Crystal record: RuNiCu2 (Cm)

The starting structure is that of Cu (P6_3/mmc), with 1/4 of the Cu replaced by Ru and 1/4 of the Cu replaced by Ni in one ordered arrangement.

Our DFT code relaxed the cell in PBE, with our DFT code's soft PAW datasets, plane waves to 420 eV, Gaussian smearing of 0.1 eV. That geometry also served for r2SCAN (our DFT code) and LDA (VASP). A copy was also relaxed with the machine-learned potential PET-OMat-S.

Computing times, on virtual CPUs of a shared Intel Xeon (Granite Rapids) server
Method | k-points | One run
PBE (our DFT code) | 15×9×15 | 91 s on 16 CPUs
LDA (VASP) | 15×9×15 | not given
r2SCAN (our DFT code) | 15×9×15 | 2.2 min on 8 CPUs
PET-OMat-S | n/a | under 1 s on 1 CPU
One run is the wall time to compute the 4-atom cell from scratch, at fixed geometry with those k-points, plus any analysis of its bands, orbitals and charges, which differs between methods.

The Fermi velocity is from interpolated bands, which at times puts it 10 to 20% too low. The density of states is a broadened average over interpolated bands, and can be 20% or more from the value at the Fermi level itself. The spins were started parallel, and another order may lie lower. The k-mesh alone can make changes of about 3% in the density of states, so its trend here is hardly resolved.

Property | PBE | PET-OMat-S | r2SCAN | LDA
Formation energy (eV/atom) | 0.189 | 0.197 | n/a | n/a
Spin moment per atom (μB) | 0.14 | n/a | 0.28 | 0.00
Volume per atom (Å³) | 12.29 | 12.18 | n/a | n/a
Bulk modulus (GPa) | n/a | 184 | n/a | n/a
Density of states at E_F (states/eV per atom) | 1.19 | n/a | 0.81 | 1.28
Mean Fermi velocity (10⁵ m/s) | 2.1 | n/a | 2.5 | 2.0

It has no band gap in PBE, and the states at the Fermi level are mainly Ru d and Ni d.

At 0 K, PET-OMat-S finds no imaginary vibration in a supercell of 64 atoms. In PBE it is unstable against its elements.

The crystal is monoclinic (Cm). Its primitive cell in fractional coordinates:
a, b, c = 2.536, 4.582, 4.885 Å; α, β, γ = 115.32°, 105.04°, 90°
Ni 0.8751 0.2119 0.7502
Cu 0.3759 0.7121 0.7519
Cu 0.1271 0.7893 0.2542
Ru 0.6219 0.2866 0.2438